Relaxed structures: HfZrTi2Si4

Biaxial strain was applied to HfZrTi2Si4 in the (010) plane. Positive strain is tensile. Indices refer to the conventional cell of the ordered crystal (Pm). The atoms and the rest of the lattice relaxed, so that the only stress is the imposed one.

HfZrTi2Si4 (Pm), +1% biaxial strain in the (010) plane, relaxed in PBEsol (VASP):
{"group": "Pm", "cell": {"a": 5.172, "b": 3.666, "c": 6.734, "beta": 90.12}, "sites": [["Hf", "1a", 0.6254, 0, 0.326], ["Si", "1a", 0.1421, 0, 0.4712], ["Si", "1a", 0.3583, 0, 0.9408], ["Si", "1b", 0.642, 0.5, 0.0297], ["Si", "1b", 0.8573, 0.5, 0.5583], ["Ti", "1a", 0.8736, 0, 0.8246], ["Ti", "1b", 0.3751, 0.5, 0.6745], ["Zr", "1b", 0.1262, 0.5, 0.1748]]}

HfZrTi2Si4 (Pm), +2% biaxial strain in the (010) plane, relaxed in PBEsol (VASP):
{"group": "Pm", "cell": {"a": 5.223, "b": 3.638, "c": 6.801, "beta": 90.12}, "sites": [["Hf", "1a", 0.624, 0, 0.3266], ["Si", "1a", 0.1421, 0, 0.4706], ["Si", "1a", 0.3582, 0, 0.9406], ["Si", "1b", 0.642, 0.5, 0.0304], ["Si", "1b", 0.8573, 0.5, 0.5585], ["Ti", "1a", 0.8748, 0, 0.8249], ["Ti", "1b", 0.3766, 0.5, 0.6741], ["Zr", "1b", 0.1249, 0.5, 0.1743]]}

HfZrTi2Si4 (Pm), +3% biaxial strain in the (010) plane, relaxed in PBEsol (VASP):
{"group": "Pm", "cell": {"a": 5.274, "b": 3.61, "c": 6.868, "beta": 90.12}, "sites": [["Hf", "1a", 0.6226, 0, 0.3273], ["Si", "1a", 0.1421, 0, 0.4701], ["Si", "1a", 0.3582, 0, 0.9404], ["Si", "1b", 0.6421, 0.5, 0.031], ["Si", "1b", 0.8572, 0.5, 0.5587], ["Ti", "1a", 0.8761, 0, 0.8252], ["Ti", "1b", 0.3781, 0.5, 0.6737], ["Zr", "1b", 0.1236, 0.5, 0.1738]]}

HfZrTi2Si4 (Pm), +3% biaxial strain in the (010) plane, other dimensions held, relaxed in PBEsol (VASP):
{"group": "Pm", "cell": {"a": 5.274, "b": 3.694, "c": 6.868, "beta": 90.12}, "sites": [["Hf", "1a", 0.6247, 0, 0.3264], ["Si", "1a", 0.1423, 0, 0.4702], ["Si", "1a", 0.3583, 0, 0.9412], ["Si", "1b", 0.6421, 0.5, 0.0309], ["Si", "1b", 0.8572, 0.5, 0.5579], ["Ti", "1a", 0.874, 0, 0.8244], ["Ti", "1b", 0.3758, 0.5, 0.6745], ["Zr", "1b", 0.1256, 0.5, 0.1746]]}
